Relaxed structures: La3RhNi2Sn3

The outermost plane of La on both faces of a (10-10) film of La3RhNi2Sn3 was replaced by Y, Pr or Gd. The film has 18 atoms in its cell. They relaxed, at the in-plane lattice that an earlier step gave it.

A (10-10) film of La3RhNi2Sn3, about 13 Å thick (on the ordered crystal's own axes), relaxed in PBEsol (our DFT code):
18
Lattice="4.1558 0 0 0 7.3716 0 0 0 24.7257" pbc="T T F"
La 0 2.126 6.7
Ni 2.078 0.028 7.417
Sn 2.078 4.638 7.401
La 0 6.722 9.112
Rh 0 3.657 9.153
Sn 2.078 1.868 9.272
Sn 2.078 4.616 10.728
Ni 2.078 0 11.303
La 0 2.145 11.885
La 0 5.831 12.841
Ni 2.078 3.685 13.423
Sn 2.078 0.93 13.998
Sn 2.078 5.554 15.454
La 0 3.036 15.614
Rh 0 7.343 15.573
Sn 2.078 0.952 17.325
Ni 2.078 3.714 17.308
La 0 5.812 18.026

A (10-10) film of La3RhNi2Sn3, about 13 Å thick (on the ordered crystal's own axes), relaxed in SG4 (VASP):
18
Lattice="4.1558 0 0 0 7.3716 0 0 0 24.7257" pbc="T T F"
La 0 2.133 6.698
Ni 2.078 0.026 7.41
Sn 2.078 4.636 7.421
La 0 6.725 9.119
Rh 0 3.656 9.16
Sn 2.078 1.869 9.268
Sn 2.078 4.615 10.73
Ni 2.078 7.369 11.301
La 0 2.144 11.882
La 0 5.829 12.843
Ni 2.078 3.683 13.425
Sn 2.078 0.929 13.996
Sn 2.078 5.555 15.458
La 0 3.039 15.607
Rh 0 7.342 15.566
Sn 2.078 0.95 17.305
Ni 2.078 3.712 17.315
La 0 5.819 18.028

A (10-10) film of La3RhNi2Sn3, about 13 Å thick (on the ordered crystal's own axes), with Y for the outermost La, relaxed in PBEsol (our DFT code):
18
Lattice="4.1558 0 0 0 7.3716 0 0 0 24.3241" pbc="T T F"
Y 0 2.206 6.663
Ni 2.078 0.025 7.198
Sn 2.078 4.623 7.194
La 0 6.715 8.884
Rh 0 3.641 8.978
Sn 2.078 1.847 9.07
Sn 2.078 4.612 10.525
Ni 2.078 7.366 11.106
La 0 2.136 11.693
La 0 5.822 12.631
Ni 2.078 3.681 13.218
Sn 2.078 0.926 13.799
Sn 2.078 5.533 15.254
Rh 0 7.327 15.346
La 0 3.029 15.44
Sn 2.078 0.938 17.13
Ni 2.078 3.711 17.126
Y 0 5.892 17.661

A (10-10) film of La3RhNi2Sn3, about 13 Å thick (on the ordered crystal's own axes), with Y for the outermost La, relaxed in SG4 (VASP):
18
Lattice="4.1558 0 0 0 7.3716 0 0 0 24.3241" pbc="T T F"
Y 0 2.209 6.657
Ni 2.078 0.024 7.188
Sn 2.078 4.625 7.214
La 0 6.719 8.894
Rh 0 3.64 8.983
Sn 2.078 1.848 9.067
Sn 2.078 4.61 10.527
Ni 2.078 7.363 11.104
La 0 2.134 11.69
La 0 5.82 12.634
Ni 2.078 3.677 13.22
Sn 2.078 0.924 13.797
Sn 2.078 5.534 15.257
Rh 0 7.326 15.341
La 0 3.033 15.43
Sn 2.078 0.939 17.11
Ni 2.078 3.709 17.136
Y 0 5.895 17.668

A (10-10) film of La3RhNi2Sn3, about 13 Å thick (on the ordered crystal's own axes), with Pr for the outermost La, spin-polarized, relaxed in PBEsol (our DFT code):
18
Lattice="4.1558 0 0 0 7.3716 0 0 0 24.3241" pbc="T T F"
Pr 0 2.148 6.556
Ni 2.078 0.018 7.221
Sn 2.078 4.638 7.208
La 0 6.725 8.901
Rh 0 3.648 8.964
Sn 2.078 1.858 9.072
Sn 2.078 4.619 10.523
Ni 2.078 0 11.113
La 0 2.146 11.689
La 0 5.832 12.635
Ni 2.078 3.686 13.211
Sn 2.078 0.933 13.801
Sn 2.078 5.544 15.252
La 0 3.04 15.423
Rh 0 7.333 15.36
Sn 2.078 0.953 17.116
Ni 2.078 3.703 17.103
Pr 0 5.834 17.768
